Relaxed structures: W2Al

Films of W2Al with (11-20) faces were cut to different thicknesses. Each has the bulk's composition, and bare surfaces. Indices refer to the conventional cell of the ordered crystal (P-3m1). On the cubic axes of the simpler crystal in which Al and W aren't told apart, (11-20) is of the type {110}. The in-plane lattice was held at the bulk's, and all atoms relaxed.

W2Al (P-3m1), relaxed in PBEsol:
{"group": "P-3m1", "cell": {"a": 4.426, "c": 2.708}, "sites": [["Al", "1a", 0, 0, 0], ["W", "2d", "1/3", "2/3", 0.3657]]}

W2Al (P-3m1), relaxed in r2SCAN+SOC:
{"group": "P-3m1", "cell": {"a": 4.438, "c": 2.723}, "sites": [["Al", "1a", 0, 0, 0], ["W", "2d", "1/3", "2/3", 0.3648]]}

The (11-20) surface of W2Al (P-3m1), 6.6 Å film, relaxed in r2SCAN:
9
Lattice="2.7235 0 0 0 7.6879 0 0 0 17.4283" pbc="T T F"
Al 0 3.844 6.358
W 1.544 1.3 6.572
W 1.179 6.388 6.572
Al 0 0 8.714
W 0.911 2.558 8.714
W 1.812 5.13 8.714
W 1.544 1.3 10.856
W 1.179 6.388 10.856
Al 0 3.844 11.07

The (11-20) surface of W2Al (P-3m1), 6.6 Å film, relaxed in PBEsol:
9
Lattice="2.7084 0 0 0 7.6665 0 0 0 17.4283" pbc="T T F"
Al 0 3.833 6.352
W 1.543 1.295 6.582
W 1.165 6.371 6.582
Al 0 0 8.714
W 0.896 2.557 8.714
W 1.812 5.11 8.714
W 1.543 1.295 10.846
W 1.165 6.371 10.846
Al 0 3.833 11.076

The (11-20) surface of W2Al (P-3m1), 6.6 Å film, relaxed in r2SCAN+SOC:
9
Lattice="2.7231 0 0 0 7.6864 0 0 0 17.4283" pbc="T T F"
Al 0 3.843 6.362
W 1.556 1.3 6.571
W 1.167 6.386 6.571
Al 0 0 8.714
W 0.908 2.56 8.714
W 1.815 5.126 8.714
W 1.556 1.3 10.858
W 1.167 6.386 10.858
Al 0 3.843 11.067

The (11-20) surface of W2Al (P-3m1), 8.9 Å film, relaxed in r2SCAN:
12
Lattice="2.7235 0 0 0 7.6879 0 0 0 19.6424" pbc="T T F"
Al 0 3.844 6.416
W 1.585 1.298 6.572
W 1.138 6.389 6.572
Al 0 0 8.667
W 0.959 2.565 8.716
W 1.764 5.123 8.716
W 1.764 1.279 10.926
W 0.959 6.409 10.926
Al 0 3.844 10.975
W 1.138 2.546 13.071
W 1.585 5.142 13.071
Al 0 0 13.226

The (11-20) surface of W2Al (P-3m1), 8.9 Å film, relaxed in PBEsol:
12
Lattice="2.7084 0 0 0 7.6665 0 0 0 19.6424" pbc="T T F"
Al 0 3.833 6.411
W 1.581 1.296 6.586
W 1.128 6.371 6.586
Al 0 0 8.675
W 0.948 2.56 8.719
W 1.761 5.106 8.719
W 1.761 1.273 10.923
W 0.948 6.393 10.923
Al 0 3.833 10.968
W 1.128 2.537 13.056
W 1.581 5.129 13.056
Al 0 0 13.232

The (11-20) surface of W2Al (P-3m1), 8.9 Å film, relaxed in r2SCAN+SOC:
12
Lattice="2.7231 0 0 0 7.6864 0 0 0 19.6424" pbc="T T F"
Al 0 3.843 6.412
W 1.596 1.299 6.569
W 1.127 6.387 6.569
Al 0 0 8.666
W 0.955 2.566 8.717
W 1.768 5.121 8.717
W 1.768 1.278 10.926
W 0.955 6.409 10.926
Al 0 3.843 10.976
W 1.127 2.544 13.073
W 1.596 5.142 13.073
Al 0 0 13.23

The (11-20) surface of W2Al (P-3m1), 11.1 Å film, relaxed in r2SCAN:
15
Lattice="2.7235 0 0 0 7.6879 0 0 0 21.8565" pbc="T T F"
Al 0 3.844 6.384
W 1.561 1.3 6.569
W 1.162 6.388 6.569
Al 0 0 8.676
W 0.954 2.557 8.71
W 1.77 5.131 8.71
W 1.708 1.271 10.928
Al 0 3.844 10.928
W 1.016 6.417 10.928
W 0.954 2.557 13.146
W 1.77 5.131 13.146
Al 0 0 13.18
W 1.561 1.3 15.288
W 1.162 6.388 15.288
Al 0 3.844 15.472

The (11-20) surface of W2Al (P-3m1), 11.1 Å film, relaxed in PBEsol:
15
Lattice="2.7084 0 0 0 7.6665 0 0 0 21.8565" pbc="T T F"
Al 0 3.833 6.387
W 1.559 1.295 6.585
W 1.149 6.372 6.585
Al 0 0 8.687
W 0.944 2.552 8.717
W 1.764 5.114 8.717
W 1.701 1.268 10.928
Al 0 3.833 10.928
W 1.008 6.398 10.928
W 0.944 2.552 13.14
W 1.764 5.114 13.14
Al 0 0 13.17
W 1.559 1.295 15.272
W 1.149 6.372 15.272
Al 0 3.833 15.47

The (11-20) surface of W2Al (P-3m1), 11.1 Å film, relaxed in r2SCAN+SOC:
15
Lattice="2.7231 0 0 0 7.6864 0 0 0 21.8565" pbc="T T F"
Al 0 3.843 6.384
W 1.573 1.3 6.566
W 1.15 6.386 6.566
Al 0 0 8.675
W 0.949 2.558 8.711
W 1.774 5.128 8.711
W 1.711 1.272 10.928
Al 0 3.843 10.928
W 1.012 6.415 10.928
W 0.949 2.558 13.145
W 1.774 5.128 13.145
Al 0 0 13.181
W 1.573 1.3 15.29
W 1.15 6.386 15.29
Al 0 3.843 15.473

The (11-20) surface of W2Al (P-3m1), 13.3 Å film, relaxed in r2SCAN:
18
Lattice="2.7235 0 0 0 7.6879 0 0 0 24.0707" pbc="T T F"
Al 0 3.844 6.385
W 1.564 1.301 6.564
W 1.16 6.386 6.564
Al 0 0 8.667
W 0.949 2.561 8.709
W 1.775 5.127 8.709
W 1.715 1.279 10.921
Al 0 3.844 10.946
W 1.009 6.409 10.921
Al 0 0 13.125
W 1.009 2.565 13.15
W 1.715 5.123 13.15
W 1.775 1.283 15.362
Al 0 3.844 15.403
W 0.949 6.405 15.362
W 1.16 2.543 17.507
W 1.564 5.145 17.507
Al 0 0 17.686

The (11-20) surface of W2Al (P-3m1), 13.3 Å film, relaxed in PBEsol:
18
Lattice="2.7084 0 0 0 7.6665 0 0 0 24.0707" pbc="T T F"
Al 0 3.833 6.388
W 1.564 1.297 6.585
W 1.144 6.37 6.585
Al 0 0 8.684
W 0.938 2.557 8.718
W 1.771 5.109 8.718
W 1.708 1.276 10.924
Al 0 3.833 10.949
W 1 6.39 10.924
Al 0 0 13.121
W 1 2.557 13.146
W 1.708 5.109 13.146
W 1.771 1.276 15.352
Al 0 3.833 15.387
W 0.938 6.391 15.352
W 1.144 2.536 17.485
W 1.564 5.13 17.485
Al 0 0 17.683

The (11-20) surface of W2Al (P-3m1), 13.3 Å film, relaxed in r2SCAN+SOC:
18
Lattice="2.7231 0 0 0 7.6864 0 0 0 24.0707" pbc="T T F"
Al 0 3.843 6.383
W 1.58 1.301 6.562
W 1.143 6.386 6.562
Al 0 0 8.668
W 0.945 2.562 8.71
W 1.778 5.124 8.71
W 1.719 1.279 10.921
Al 0 3.843 10.946
W 1.004 6.407 10.921
Al 0 0 13.125
W 1.004 2.564 13.15
W 1.719 5.122 13.15
W 1.778 1.281 15.361
Al 0 3.843 15.403
W 0.945 6.406 15.361
W 1.143 2.543 17.508
W 1.58 5.144 17.508
Al 0 0 17.688
